Computed properties of RuPt3Ni4Si8 (Pm)

This crystal was built from IrPt3Ni4Si8 (Pm; itself made from NiSi by substitution) by replacing Ir by Ru.

Method
We optimised the atoms and lattice with plane-wave PBEsol in VASP, keeping the symmetry. For comparison we relaxed it with the machine-learned potential PET-OMat-S.

Computing times, on virtual CPUs of a shared server
Method | k-points | One run
PBEsol (VASP) | 4×9×4 | 3.6 min on 4 CPUs
r2SCAN (VASP) | 4×9×4 | 8 min on 6 CPUs
PET-OMat-S | n/a | under 1 s on 1 CPU
One run is the wall time to compute the 16-atom cell from scratch, at fixed geometry with those k-points, plus any analysis of its bands, orbitals and charges, which differs between methods.

The density of states is a broadened average over interpolated bands, and can be 20% or more from the value at the Fermi level itself. The properties listed below are for a state with no moment on Ni.

Structure
The crystal is monoclinic (Pm). Its primitive cell in extended XYZ format, in Å:
16
Lattice="-0.7091 0 7.8622 0 -3.4266 0 7.8831 0 -0.0081" pbc="T T T"
Si 5.529 -1.713 0.809
Si 1.69 0 6.875
Si 4.399 -1.713 5.586
Si 2.773 0 2.386
Si 1.111 -1.713 4.988
Si 6.056 0 2.928
Si 0.702 -1.713 1.481
Si 6.392 0 6.289
Ni 4.121 0 7.145
Ni 6.705 -1.713 4.741
Ni 7.093 0 0.711
Ni 0.018 -1.713 7.093
Ru 2.784 0 4.765
Pt 3.083 -1.713 0.677
Pt 4.471 -1.713 3.167
Pt 0.465 0 3.191

Stability
At 0 K, PET-OMat-S finds it unstable, with imaginary vibration in a supercell of 64 atoms (down to 41i cm⁻¹).

Properties
Formation energy (eV/atom): PBEsol gives −0.649, PET-OMat-S gives −0.553
Volume per atom (Å³): PBEsol gives 13.27, PET-OMat-S gives 13.66
Bulk modulus (GPa): PET-OMat-S gives 171
Density of states within 0.4 eV of E_F (states/eV per atom): PBEsol gives 0.30

It has no band gap in PBEsol.